Relaxed structures: PbSn2Se3

In PbSn2Se3, every Se atom was replaced by S or Te. Each began in the structure of PbSn2Se3, and the atoms and the lattice relaxed within its symmetry.

PbSn2Se3 (P-3m1), relaxed in r2SCAN (VASP):
{"group": "P-3m1", "cell": {"a": 4.294, "c": 10.525}, "sites": [["Pb", "1a", 0, 0, 0], ["Se", "1b", 0, 0, 0.5], ["Se", "2d", "1/3", "2/3", 0.1737], ["Sn", "2d", "1/3", "2/3", 0.6635]]}

PbSn2Se3 (P-3m1), relaxed in mBEEF (VASP):
{"group": "P-3m1", "cell": {"a": 4.297, "c": 10.514}, "sites": [["Pb", "1a", 0, 0, 0], ["Se", "1b", 0, 0, 0.5], ["Se", "2d", "1/3", "2/3", 0.1736], ["Sn", "2d", "1/3", "2/3", 0.6626]]}

PbSn2Se3 (P-3m1), relaxed in HSEsol (VASP):
{"group": "P-3m1", "cell": {"a": 4.232, "c": 10.386}, "sites": [["Pb", "1a", 0, 0, 0], ["Se", "1b", 0, 0, 0.5], ["Se", "2d", "1/3", "2/3", 0.1736], ["Sn", "2d", "1/3", "2/3", 0.6636]]}

PbSn2Se3 (P-3m1), relaxed in HSE06 (VASP):
{"group": "P-3m1", "cell": {"a": 4.302, "c": 10.443}, "sites": [["Pb", "1a", 0, 0, 0], ["Se", "1b", 0, 0, 0.5], ["Se", "2d", "1/3", "2/3", 0.1735], ["Sn", "2d", "1/3", "2/3", 0.6636]]}

PbSn2Se3 (P-3m1), relaxed in vdW-DF2 (SIESTA):
{"group": "P-3m1", "cell": {"a": 4.515, "c": 11.066}, "sites": [["Pb", "1a", 0, 0, 0], ["Se", "1b", 0, 0, 0.5], ["Se", "2d", "1/3", "2/3", 0.1708], ["Sn", "2d", "1/3", "2/3", 0.6649]]}

PbSn2S3 (P-3m1), relaxed in r2SCAN (VASP):
{"group": "P-3m1", "cell": {"a": 4.148, "c": 10.164}, "sites": [["Pb", "1a", 0, 0, 0], ["S", "1b", 0, 0, 0.5], ["S", "2d", "1/3", "2/3", 0.1741], ["Sn", "2d", "1/3", "2/3", 0.6634]]}

PbSn2S3 (P-3m1), relaxed in LDA (GPAW):
{"group": "P-3m1", "cell": {"a": 4.053, "c": 9.942}, "sites": [["Pb", "1a", 0, 0, 0], ["S", "1b", 0, 0, 0.5], ["S", "2d", "1/3", "2/3", 0.1745], ["Sn", "2d", "1/3", "2/3", 0.6633]]}

PbSn2S3 (P-3m1), relaxed in mBEEF (VASP):
{"group": "P-3m1", "cell": {"a": 4.161, "c": 10.166}, "sites": [["Pb", "1a", 0, 0, 0], ["S", "1b", 0, 0, 0.5], ["S", "2d", "1/3", "2/3", 0.1729], ["Sn", "2d", "1/3", "2/3", 0.6648]]}

PbSn2S3 (P-3m1), relaxed in HSEsol (VASP):
{"group": "P-3m1", "cell": {"a": 4.093, "c": 10.03}, "sites": [["Pb", "1a", 0, 0, 0], ["S", "1b", 0, 0, 0.5], ["S", "2d", "1/3", "2/3", 0.174], ["Sn", "2d", "1/3", "2/3", 0.6634]]}

PbSn2S3 (P-3m1), relaxed in HSE06 (VASP):
{"group": "P-3m1", "cell": {"a": 4.159, "c": 10.083}, "sites": [["Pb", "1a", 0, 0, 0], ["S", "1b", 0, 0, 0.5], ["S", "2d", "1/3", "2/3", 0.1738], ["Sn", "2d", "1/3", "2/3", 0.6635]]}

PbSn2S3 (P-3m1), relaxed in vdW-DF2 (SIESTA):
{"group": "P-3m1", "cell": {"a": 4.347, "c": 10.649}, "sites": [["Pb", "1a", 0, 0, 0], ["S", "1b", 0, 0, 0.5], ["S", "2d", "1/3", "2/3", 0.1714], ["Sn", "2d", "1/3", "2/3", 0.6647]]}

PbSn2Te3 (P-3m1), relaxed in r2SCAN (VASP):
{"group": "P-3m1", "cell": {"a": 4.544, "c": 11.133}, "sites": [["Pb", "1a", 0, 0, 0], ["Sn", "2d", "1/3", "2/3", 0.6634], ["Te", "1b", 0, 0, 0.5], ["Te", "2d", "1/3", "2/3", 0.1737]]}

PbSn2Te3 (P-3m1), relaxed in mBEEF (VASP):
{"group": "P-3m1", "cell": {"a": 4.523, "c": 11.047}, "sites": [["Pb", "1a", 0, 0, 0], ["Sn", "2d", "1/3", "2/3", 0.6651], ["Te", "1b", 0, 0, 0.5], ["Te", "2d", "1/3", "2/3", 0.1728]]}

PbSn2Te3 (P-3m1), relaxed in HSEsol (VASP):
{"group": "P-3m1", "cell": {"a": 4.475, "c": 10.98}, "sites": [["Pb", "1a", 0, 0, 0], ["Sn", "2d", "1/3", "2/3", 0.6635], ["Te", "1b", 0, 0, 0.5], ["Te", "2d", "1/3", "2/3", 0.1736]]}

PbSn2Te3 (P-3m1), relaxed in HSE06 (VASP):
{"group": "P-3m1", "cell": {"a": 4.528, "c": 11.109}, "sites": [["Pb", "1a", 0, 0, 0], ["Sn", "2d", "1/3", "2/3", 0.6635], ["Te", "1b", 0, 0, 0.5], ["Te", "2d", "1/3", "2/3", 0.1736]]}

PbSn2Te3 (P-3m1), relaxed in vdW-DF2 (SIESTA):
{"group": "P-3m1", "cell": {"a": 4.779, "c": 11.704}, "sites": [["Pb", "1a", 0, 0, 0], ["Sn", "2d", "1/3", "2/3", 0.6648], ["Te", "1b", 0, 0, 0.5], ["Te", "2d", "1/3", "2/3", 0.1709]]}

PbSn2S3 (P-3m1), held on the lattice of PbSn2Se3, relaxed in r2SCAN (VASP):
{"group": "P-3m1", "cell": {"a": 4.294, "c": 10.526}, "sites": [["Pb", "1a", 0, 0, 0], ["S", "1b", 0, 0, 0.5], ["S", "2d", "1/3", "2/3", 0.1729], ["Sn", "2d", "1/3", "2/3", 0.6639]]}

PbSn2S3 (P-3m1), held on the lattice of PbSn2Se3, relaxed in mBEEF (VASP):
{"group": "P-3m1", "cell": {"a": 4.297, "c": 10.511}, "sites": [["Pb", "1a", 0, 0, 0], ["S", "1b", 0, 0, 0.5], ["S", "2d", "1/3", "2/3", 0.1731], ["Sn", "2d", "1/3", "2/3", 0.6624]]}

PbSn2S3 (P-3m1), held on the lattice of PbSn2Se3, relaxed in HSEsol (VASP):
{"group": "P-3m1", "cell": {"a": 4.234, "c": 10.378}, "sites": [["Pb", "1a", 0, 0, 0], ["S", "1b", 0, 0, 0.5], ["S", "2d", "1/3", "2/3", 0.1727], ["Sn", "2d", "1/3", "2/3", 0.6641]]}

PbSn2S3 (P-3m1), held on the lattice of PbSn2Se3, relaxed in HSE06 (VASP):
{"group": "P-3m1", "cell": {"a": 4.301, "c": 10.445}, "sites": [["Pb", "1a", 0, 0, 0], ["S", "1b", 0, 0, 0.5], ["S", "2d", "1/3", "2/3", 0.1725], ["Sn", "2d", "1/3", "2/3", 0.664]]}

PbSn2S3 (P-3m1), held on the lattice of PbSn2Se3, relaxed in vdW-DF2 (SIESTA):
{"group": "P-3m1", "cell": {"a": 4.515, "c": 11.065}, "sites": [["Pb", "1a", 0, 0, 0], ["S", "1b", 0, 0, 0.5], ["S", "2d", "1/3", "2/3", 0.1703], ["Sn", "2d", "1/3", "2/3", 0.6651]]}
